Relaxed structures: Hf3TiN4

Biaxial strain was applied to Hf3TiN4 in the (0001) plane. Positive strain is tensile. Indices refer to the conventional cell of the ordered crystal (R-3m). On the cubic axes of the simpler crystal in which Ti and Hf aren't told apart, (0001) is of the type {111}. The atoms and the rest of the lattice relaxed, so that the only stress is the imposed one.

Hf3TiN4 (R-3m), relaxed in r2SCAN (VASP):
{"group": "R-3m", "cell": {"a": 3.155, "c": 30.747}, "sites": [["Hf", "3a", 0, 0, 0], ["Hf", "6c", 0, 0, 0.2473], ["N", "6c", 0, 0, 0.1269], ["N", "6c", 0, 0, 0.3764], ["Ti", "3b", 0, 0, 0.5]]}

Hf3TiN4 (R-3m), relaxed in optB88-vdW (SIESTA):
{"group": "R-3m", "cell": {"a": 3.18, "c": 30.98}, "sites": [["Hf", "3a", 0, 0, 0], ["Hf", "6c", 0, 0, 0.2472], ["N", "6c", 0, 0, 0.1274], ["N", "6c", 0, 0, 0.3764], ["Ti", "3b", 0, 0, 0.5]]}

Hf3TiN4 (R-3m), +1% biaxial strain in the (0001) plane, relaxed in PBEsol (VASP):
{"group": "R-3m", "cell": {"a": 3.167, "c": 30.319}, "sites": [["Hf", "3a", 0, 0, 0], ["Hf", "6c", 0, 0, 0.2472], ["N", "6c", 0, 0, 0.1274], ["N", "6c", 0, 0, 0.3764], ["Ti", "3b", 0, 0, 0.5]]}

Hf3TiN4 (R-3m), +1% biaxial strain in the (0001) plane, relaxed in r2SCAN (VASP):
{"group": "R-3m", "cell": {"a": 3.186, "c": 30.497}, "sites": [["Hf", "3a", 0, 0, 0], ["Hf", "6c", 0, 0, 0.2472], ["N", "6c", 0, 0, 0.1267], ["N", "6c", 0, 0, 0.3763], ["Ti", "3b", 0, 0, 0.5]]}

Hf3TiN4 (R-3m), +1% biaxial strain in the (0001) plane, relaxed in optB88-vdW (SIESTA):
{"group": "R-3m", "cell": {"a": 3.211, "c": 30.725}, "sites": [["Hf", "3a", 0, 0, 0], ["Hf", "6c", 0, 0, 0.2471], ["N", "6c", 0, 0, 0.1273], ["N", "6c", 0, 0, 0.3764], ["Ti", "3b", 0, 0, 0.5]]}

Hf3TiN4 (R-3m), +2% biaxial strain in the (0001) plane, relaxed in PBEsol (VASP):
{"group": "R-3m", "cell": {"a": 3.199, "c": 30.07}, "sites": [["Hf", "3a", 0, 0, 0], ["Hf", "6c", 0, 0, 0.2471], ["N", "6c", 0, 0, 0.1273], ["N", "6c", 0, 0, 0.3763], ["Ti", "3b", 0, 0, 0.5]]}

Hf3TiN4 (R-3m), +2% biaxial strain in the (0001) plane, relaxed in r2SCAN (VASP):
{"group": "R-3m", "cell": {"a": 3.218, "c": 30.26}, "sites": [["Hf", "3a", 0, 0, 0], ["Hf", "6c", 0, 0, 0.2471], ["N", "6c", 0, 0, 0.1266], ["N", "6c", 0, 0, 0.3763], ["Ti", "3b", 0, 0, 0.5]]}

Hf3TiN4 (R-3m), +2% biaxial strain in the (0001) plane, relaxed in optB88-vdW (SIESTA):
{"group": "R-3m", "cell": {"a": 3.243, "c": 30.487}, "sites": [["Hf", "3a", 0, 0, 0], ["Hf", "6c", 0, 0, 0.2469], ["N", "6c", 0, 0, 0.1271], ["N", "6c", 0, 0, 0.3763], ["Ti", "3b", 0, 0, 0.5]]}

Hf3TiN4 (R-3m), +3% biaxial strain in the (0001) plane, relaxed in PBEsol (VASP):
{"group": "R-3m", "cell": {"a": 3.23, "c": 29.847}, "sites": [["Hf", "3a", 0, 0, 0], ["Hf", "6c", 0, 0, 0.247], ["N", "6c", 0, 0, 0.1271], ["N", "6c", 0, 0, 0.3763], ["Ti", "3b", 0, 0, 0.5]]}

Hf3TiN4 (R-3m), +3% biaxial strain in the (0001) plane, relaxed in r2SCAN (VASP):
{"group": "R-3m", "cell": {"a": 3.249, "c": 30.047}, "sites": [["Hf", "3a", 0, 0, 0], ["Hf", "6c", 0, 0, 0.247], ["N", "6c", 0, 0, 0.1265], ["N", "6c", 0, 0, 0.3763], ["Ti", "3b", 0, 0, 0.5]]}

Hf3TiN4 (R-3m), +3% biaxial strain in the (0001) plane, relaxed in optB88-vdW (SIESTA):
{"group": "R-3m", "cell": {"a": 3.275, "c": 30.259}, "sites": [["Hf", "3a", 0, 0, 0], ["Hf", "6c", 0, 0, 0.2468], ["N", "6c", 0, 0, 0.127], ["N", "6c", 0, 0, 0.3763], ["Ti", "3b", 0, 0, 0.5]]}

Hf3TiN4 (R-3m), +3% biaxial strain in the (0001) plane, other dimensions held, relaxed in PBEsol (VASP):
{"group": "R-3m", "cell": {"a": 3.23, "c": 30.582}, "sites": [["Hf", "3a", 0, 0, 0], ["Hf", "6c", 0, 0, 0.2471], ["N", "6c", 0, 0, 0.1268], ["N", "6c", 0, 0, 0.3763], ["Ti", "3b", 0, 0, 0.5]]}

Hf3TiN4 (R-3m), +3% biaxial strain in the (0001) plane, other dimensions held, relaxed in r2SCAN (VASP):
{"group": "R-3m", "cell": {"a": 3.249, "c": 30.747}, "sites": [["Hf", "3a", 0, 0, 0], ["Hf", "6c", 0, 0, 0.2471], ["N", "6c", 0, 0, 0.1261], ["N", "6c", 0, 0, 0.3763], ["Ti", "3b", 0, 0, 0.5]]}

Hf3TiN4 (R-3m), +3% biaxial strain in the (0001) plane, other dimensions held, relaxed in optB88-vdW (SIESTA):
{"group": "R-3m", "cell": {"a": 3.275, "c": 30.98}, "sites": [["Hf", "3a", 0, 0, 0], ["Hf", "6c", 0, 0, 0.247], ["N", "6c", 0, 0, 0.1267], ["N", "6c", 0, 0, 0.3763], ["Ti", "3b", 0, 0, 0.5]]}
